Relaxed structures: Fe2Co3Ni3

In Fe2Co3Ni3, every Ni atom was replaced by Mn, Pd or Pt. Each began in the structure of Fe2Co3Ni3, and the atoms and the lattice relaxed within its symmetry.

Fe2Co3Pd3 (P4mm), held on the lattice of Fe2Co3Ni3, spin-polarized, relaxed in PBEsol (Quantum ESPRESSO):
{"group": "P4mm", "cell": {"a": 3.489, "c": 6.949}, "sites": [["Co", "1b", 0.5, 0.5, 0.518], ["Co", "2c", 0, 0.5, 0.7403], ["Fe", "1a", 0, 0, 0.5196], ["Fe", "1a", 0, 0, 0.9767], ["Pd", "1b", 0.5, 0.5, 0.9846], ["Pd", "2c", 0, 0.5, 0.2602]]}
